Relaxed structures: Ca3GeO

In Ca3GeO, a fraction x of the Ca atoms was replaced by Mg. Every composition used one cell of 10 atoms with 6 of these sites, and the atoms and the lattice relaxed.

Ca3GeO (Imma), relaxed in SG4 (VASP):
{"group": "Imma", "cell": {"a": 6.621, "b": 9.363, "c": 6.642}, "sites": [["Ca", "4e", 0, 0.25, 0.0354], ["Ca", "8g", 0.25, 0.018, 0.75], ["Ge", "4e", 0, 0.25, 0.5008], ["O", "4a", 0, 0, 0]]}

Ca3GeO (Imma), relaxed in HISS (our DFT code):
{"group": "Imma", "cell": {"a": 6.653, "b": 9.411, "c": 6.671}, "sites": [["Ca", "4e", 0, 0.25, 0.0326], ["Ca", "8g", 0.25, 0.0165, 0.75], ["Ge", "4e", 0, 0.25, 0.5005], ["O", "4a", 0, 0, 0]]}

Ca5MgGe2O2 (Imm2), relaxed in PBEsol (our DFT code):
{"group": "Imm2", "cell": {"a": 6.563, "b": 8.941, "c": 6.631}, "sites": [["Ca", "2b", 0, 0.5, 0.9537], ["Ca", "8e", 0.2499, 0.2721, 0.2508], ["Ge", "2a", 0, 0, 0.4835], ["Ge", "2b", 0, 0.5, 0.5008], ["Mg", "2a", 0, 0, 0.0589], ["O", "4d", 0, 0.2383, 0]]}

Ca5MgGe2O2 (Imm2), relaxed in SG4 (VASP):
{"group": "Imm2", "cell": {"a": 6.583, "b": 8.951, "c": 6.651}, "sites": [["Ca", "2b", 0, 0.5, 0.9547], ["Ca", "8e", 0.25, 0.2716, 0.2508], ["Ge", "2a", 0, 0, 0.4831], ["Ge", "2b", 0, 0.5, 0.5014], ["Mg", "2a", 0, 0, 0.0574], ["O", "4d", 0, 0.2376, 0.0002]]}

Ca5MgGe2O2 (Imm2), relaxed in HSE06 (our DFT code):
{"group": "Imm2", "cell": {"a": 6.625, "b": 9.014, "c": 6.691}, "sites": [["Ca", "2b", 0, 0.5, 0.9544], ["Ca", "8e", 0.2499, 0.2281, 0.7507], ["Ge", "2a", 0, 0, 0.4812], ["Ge", "2b", 0, 0.5, 0.5011], ["Mg", "2a", 0, 0, 0.0611], ["O", "4d", 0, 0.2371, 0.9996]]}

Ca5MgGe2O2 (Imm2), relaxed in HISS (our DFT code):
{"group": "Imm2", "cell": {"a": 6.61, "b": 8.993, "c": 6.675}, "sites": [["Ca", "2b", 0, 0.5, 0.9554], ["Ca", "8e", 0.2498, 0.2286, 0.7505], ["Ge", "2a", 0, 0, 0.481], ["Ge", "2b", 0, 0.5, 0.5011], ["Mg", "2a", 0, 0, 0.061], ["O", "4d", 0, 0.2366, 0.9997]]}

Ca5MgGe2O2 (Imm2), relaxed in LDA (CP2K):
{"group": "Imm2", "cell": {"a": 6.514, "b": 8.932, "c": 6.581}, "sites": [["Ca", "2b", 0, 0.5, 0.9524], ["Ca", "8e", 0.2499, 0.2725, 0.2506], ["Ge", "2a", 0, 0, 0.4854], ["Ge", "2b", 0, 0.5, 0.4997], ["Mg", "2a", 0, 0, 0.0605], ["O", "4d", 0, 0.2399, 0.9999]]}

Ca3Mg3Ge2O2 (Fmm2), relaxed in PBEsol (our DFT code):
{"group": "Fmm2", "cell": {"a": 8.931, "b": 9.241, "c": 8.599}, "sites": [["Ca", "4a", 0, 0, 0.2936], ["Ca", "8b", 0.25, 0.25, 0.2485], ["Ge", "8c", 0, 0.2394, 0.0045], ["Mg", "4a", 0, 0, 0.7007], ["Mg", "8d", 0.1961, 0, 0.9975], ["O", "8d", 0.2375, 0, 0.7524]]}

Ca3Mg3Ge2O2 (Fmm2), relaxed in SG4 (VASP):
{"group": "Fmm2", "cell": {"a": 8.947, "b": 9.267, "c": 8.583}, "sites": [["Ca", "4a", 0, 0, 0.7069], ["Ca", "8b", 0.25, 0.25, 0.2517], ["Ge", "8c", 0, 0.2387, 0.9959], ["Mg", "4a", 0, 0, 0.2973], ["Mg", "8d", 0.1976, 0, 0.0023], ["O", "8d", 0.237, 0, 0.248]]}

Ca3Mg3Ge2O2 (Fmm2), relaxed in HSE06 (our DFT code):
{"group": "Fmm2", "cell": {"a": 8.975, "b": 9.262, "c": 8.721}, "sites": [["Ca", "4a", 0, 0, 0.293], ["Ca", "8b", 0.25, 0.25, 0.2485], ["Ge", "8c", 0, 0.2395, 0.0066], ["Mg", "4a", 0, 0, 0.6986], ["Mg", "8d", 0.1912, 0, 0.9939], ["O", "8d", 0.2354, 0, 0.7553]]}

Ca3Mg3Ge2O2 (Fmm2), relaxed in HISS (our DFT code):
{"group": "Fmm2", "cell": {"a": 8.953, "b": 9.232, "c": 8.699}, "sites": [["Ca", "4a", 0, 0, 0.7077], ["Ca", "8b", 0.25, 0.25, 0.2513], ["Ge", "8c", 0, 0.2393, 0.9934], ["Mg", "4a", 0, 0, 0.3009], ["Mg", "8d", 0.191, 0, 0.0061], ["O", "8d", 0.2353, 0, 0.2449]]}

Ca3Mg3Ge2O2 (Fmm2), relaxed in LDA (CP2K):
{"group": "Fmm2", "cell": {"a": 8.879, "b": 9.162, "c": 8.642}, "sites": [["Ca", "4a", 0, 0, 0.7065], ["Ca", "8b", 0.25, 0.25, 0.2509], ["Ge", "8c", 0, 0.2412, 0.995], ["Mg", "4a", 0, 0, 0.303], ["Mg", "8d", 0.1949, 0, 0.0029], ["O", "8d", 0.2377, 0, 0.2465]]}

CaMg5Ge2O2 (Imm2), relaxed in PBEsol (our DFT code):
{"group": "Imm2", "cell": {"a": 6.029, "b": 8.681, "c": 6.062}, "sites": [["Ca", "2a", 0, 0, 0.0316], ["Ge", "2a", 0, 0, 0.5109], ["Ge", "2b", 0, 0.5, 0.4982], ["Mg", "2b", 0, 0.5, 0.9589], ["Mg", "8e", 0.25, 0.2303, 0.7492], ["O", "4d", 0, 0.2629, 0.0018]]}

CaMg5Ge2O2 (Imm2), relaxed in SG4 (VASP):
{"group": "Imm2", "cell": {"a": 6.025, "b": 8.682, "c": 6.046}, "sites": [["Ca", "2a", 0, 0, 0.0256], ["Ge", "2a", 0, 0, 0.5091], ["Ge", "2b", 0, 0.5, 0.4982], ["Mg", "2b", 0, 0.5, 0.9668], ["Mg", "8e", 0.2499, 0.2344, 0.7494], ["O", "4d", 0, 0.2634, 0.0014]]}

CaMg5Ge2O2 (Imm2), relaxed in HSE06 (our DFT code):
{"group": "Imm2", "cell": {"a": 6.036, "b": 8.701, "c": 6.065}, "sites": [["Ca", "2a", 0, 0, 0.0299], ["Ge", "2a", 0, 0, 0.5118], ["Ge", "2b", 0, 0.5, 0.4991], ["Mg", "2b", 0, 0.5, 0.961], ["Mg", "8e", 0.2498, 0.2308, 0.7486], ["O", "4d", 0, 0.2634, 0.0019]]}

CaMg5Ge2O2 (Imm2), relaxed in HISS (our DFT code):
{"group": "Imm2", "cell": {"a": 6.015, "b": 8.68, "c": 6.041}, "sites": [["Ca", "2a", 0, 0, 0.0293], ["Ge", "2a", 0, 0, 0.5118], ["Ge", "2b", 0, 0.5, 0.4993], ["Mg", "2b", 0, 0.5, 0.9619], ["Mg", "8e", 0.2497, 0.231, 0.7486], ["O", "4d", 0, 0.2632, 0.0017]]}

CaMg5Ge2O2 (Imm2), relaxed in LDA (CP2K):
{"group": "Imm2", "cell": {"a": 6.015, "b": 8.631, "c": 6.071}, "sites": [["Ca", "2a", 0, 0, 0.039], ["Ge", "2a", 0, 0, 0.5119], ["Ge", "2b", 0, 0.5, 0.4972], ["Mg", "2b", 0, 0.5, 0.9485], ["Mg", "8e", 0.2497, 0.2751, 0.2498], ["O", "4d", 0, 0.2632, 0.0022]]}

Mg3GeO (Imma), relaxed in PBEsol (our DFT code):
{"group": "Imma", "cell": {"a": 5.945, "b": 8.41, "c": 5.964}, "sites": [["Ge", "4e", 0, 0.25, 0.5001], ["Mg", "4e", 0, 0.25, 0.0235], ["Mg", "8g", 0.25, 0.0118, 0.75], ["O", "4a", 0, 0, 0]]}

Mg3GeO (Imma), relaxed in HSE06 (our DFT code):
{"group": "Imma", "cell": {"a": 5.942, "b": 8.404, "c": 5.949}, "sites": [["Ge", "4e", 0, 0.25, 0.5], ["Mg", "4e", 0, 0.25, 0.015], ["Mg", "8g", 0.25, 0.0075, 0.75], ["O", "4a", 0, 0, 0]]}

Mg3GeO (Imma), relaxed in HISS (our DFT code):
{"group": "Imma", "cell": {"a": 5.92, "b": 8.374, "c": 5.926}, "sites": [["Ge", "4e", 0, 0.25, 0.5], ["Mg", "4e", 0, 0.25, 0.0153], ["Mg", "8g", 0.25, 0.0077, 0.75], ["O", "4a", 0, 0, 0]]}

Mg3GeO (Imma), relaxed in LDA (CP2K):
{"group": "Imma", "cell": {"a": 5.922, "b": 8.38, "c": 5.98}, "sites": [["Ge", "4e", 0, 0.25, 0.5007], ["Mg", "4e", 0, 0.25, 0.0421], ["Mg", "8g", 0.25, 0.0211, 0.75], ["O", "4a", 0, 0, 0]]}
